Relaxed structures: Sc5InN6

One point defect at a time was put into Sc5InN6: Sc vacancy (site 2 of 3); In-on-Sc antisite (site 2 of 3). The perfect cell has 24 atoms. Its lattice was held, and the atoms relaxed.

A neutral Sc vacancy (site 2 of 3) in Sc5InN6 (P2/m), 24-atom cell, spin-polarized, relaxed in PBEsol:
23
Lattice="-5.5092 3.1866 0 5.5092 3.1866 0 0.0405 -3.1866 -7.7802" pbc="T T T"
Sc 0.025 0 -7.736
N 0.886 -1.618 -6.445
N -1.787 0 -6.386
N 3.757 0 -6.45
N 0.886 1.618 -6.445
Sc 1.868 0 -5.223
Sc -0.911 1.563 -5.109
Sc 4.598 1.624 -5.109
Sc 1.885 3.187 -5.143
N 0.131 0 -3.971
N 2.717 1.505 -3.978
N -2.793 1.682 -3.978
N 0.012 3.187 -3.871
Sc -4.569 1.591 -2.597
Sc 0.94 1.595 -2.597
Sc -1.814 3.187 -2.592
N -3.692 3.187 -1.372
N -0.793 1.684 -1.253
N 1.704 3.187 -1.284
N -0.793 4.689 -1.253
In -2.731 1.568 -0.071
In 2.778 1.619 -0.071
Sc 5.463 3.187 -0.043

A neutral In-on-Sc antisite (site 2 of 3) in Sc5InN6 (P2/m), 24-atom cell, relaxed in PBEsol:
24
Lattice="-5.5092 3.1866 0 5.5092 3.1866 0 0.0405 -3.1866 -7.7802" pbc="T T T"
Sc 0.042 0 -7.778
Sc 5.537 0 -7.776
In -2.721 1.586 -7.763
In 2.788 1.601 -7.763
N 0.889 -1.609 -6.453
N 0.889 1.609 -6.453
N -1.773 0 -6.4
N 3.749 0 -6.435
Sc 1.857 0 -5.178
Sc -0.89 1.597 -5.186
Sc 4.619 1.59 -5.186
Sc 1.854 3.187 -5.185
N 0.075 0 -3.927
N 2.746 1.549 -3.933
N -2.763 1.638 -3.933
N 0.019 3.187 -3.875
In -1.805 0 -2.63
Sc -4.571 1.594 -2.6
Sc 0.938 1.592 -2.6
Sc -1.815 3.187 -2.598
N -3.704 3.187 -1.366
N -0.845 1.637 -1.295
N 1.804 3.187 -1.314
N -0.845 4.736 -1.295
